Relaxed structures: Zn5S2Se2Te

The amount of Al in Zn5S2Se2Te was varied, by putting it in place of one Zn atom (next to 4 S) in cells of 20 and 10 atoms. In each cell the atoms and the lattice relaxed.

Zn5S2Se2Te (I-4m2), relaxed in WC (SIESTA):
{"group": "I-4m2", "cell": {"a": 3.989, "c": 27.688}, "sites": [["S", "4f", 0, 0.5, 0.5446], ["Se", "4f", 0, 0.5, 0.14], ["Te", "2d", 0, 0.5, 0.75], ["Zn", "2a", 0, 0, 0], ["Zn", "4e", 0, 0, 0.1908], ["Zn", "4e", 0, 0, 0.411]]}

Al substituting for Zn (next to 4 S) in Zn5S2Se2Te (I-4m2), 10% Al, relaxed in r2SCAN (VASP):
{"group": "C222", "cell": {"a": 5.745, "b": 27.544, "c": 5.742}, "sites": [["Al", "2a", 0, 0, 0], ["S", "8l", 0.2419, 0.0434, 0.7579], ["Se", "8l", 0.248, 0.3603, 0.2525], ["Te", "4k", 0.25, 0.25, 0.7519], ["Zn", "2c", 0, 0.5, 0.5], ["Zn", "4g", 0, 0.1904, 0], ["Zn", "4g", 0, 0.4099, 0], ["Zn", "4h", 0, 0.09, 0.5], ["Zn", "4h", 0, 0.3084, 0.5]]}

Al substituting for Zn (next to 4 S) in Zn5S2Se2Te (I-4m2), 10% Al, relaxed in PBEsol (VASP):
{"group": "C222", "cell": {"a": 5.711, "b": 27.465, "c": 5.702}, "sites": [["Al", "2a", 0, 0, 0], ["S", "8l", 0.2443, 0.0438, 0.7555], ["Se", "8l", 0.2483, 0.3601, 0.2525], ["Te", "4k", 0.25, 0.25, 0.7523], ["Zn", "2c", 0, 0.5, 0.5], ["Zn", "4g", 0, 0.1905, 0], ["Zn", "4g", 0, 0.4097, 0], ["Zn", "4h", 0, 0.0901, 0.5], ["Zn", "4h", 0, 0.3082, 0.5]]}

Al substituting for Zn (next to 4 S) in Zn5S2Se2Te (I-4m2), 10% Al, relaxed in WC (SIESTA):
{"group": "C222", "cell": {"a": 5.744, "b": 27.009, "c": 5.744}, "sites": [["Al", "2a", 0, 0, 0], ["S", "8l", 0.2486, 0.0437, 0.7515], ["Se", "8l", 0.2493, 0.3609, 0.251], ["Te", "4k", 0.25, 0.25, 0.7506], ["Zn", "2c", 0, 0.5, 0.5], ["Zn", "4g", 0, 0.1901, 0], ["Zn", "4g", 0, 0.4114, 0], ["Zn", "4h", 0, 0.0885, 0.5], ["Zn", "4h", 0, 0.3095, 0.5]]}

Al substituting for Zn (next to 4 S) in Zn5S2Se2Te (I-4m2), 20% Al, relaxed in r2SCAN (VASP):
10
Lattice="0 -4.1061 0 0 0 4.1061 -13.5966 -2.053 -2.053" pbc="T T T"
Zn -11.152 -4.106 0
Zn -5.184 -4.106 0
Se -9.82 -2.053 0
Se -3.776 -2.053 0
Al 0 0 0
S -12.446 -4.106 2.053
Te -6.798 -4.106 2.053
S -1.15 -4.106 2.053
Zn -8.413 -2.053 2.053
Zn -2.444 -2.053 2.053

Al substituting for Zn (next to 4 S) in Zn5S2Se2Te (I-4m2), 20% Al, relaxed in PBEsol (VASP):
10
Lattice="0 -4.0906 0 0 0 4.0906 -13.489 -2.0453 -2.0453" pbc="T T T"
Zn -11.067 -4.091 0
Zn -5.144 -4.091 0
Se -9.739 -2.045 0
Se -3.75 -2.045 0
Al 0 0 0
S -12.334 -4.091 2.045
Te -6.744 -4.091 2.045
S -1.155 -4.091 2.045
Zn -8.345 -2.045 2.045
Zn -2.422 -2.045 2.045

Al substituting for Zn (next to 4 S) in Zn5S2Se2Te (I-4m2), 20% Al, relaxed in WC (SIESTA):
10
Lattice="0 -4.1201 0 0 0 4.1201 -13.2995 -2.06 -2.06" pbc="T T T"
Zn -10.945 -4.12 0
Zn -5.056 -4.12 0
Se -9.611 -2.06 0
Se -3.688 -2.06 0
Al 0 0 0
S -12.151 -4.12 2.06
Te -6.65 -4.12 2.06
S -1.148 -4.12 2.06
Zn -8.244 -2.06 2.06
Zn -2.355 -2.06 2.06
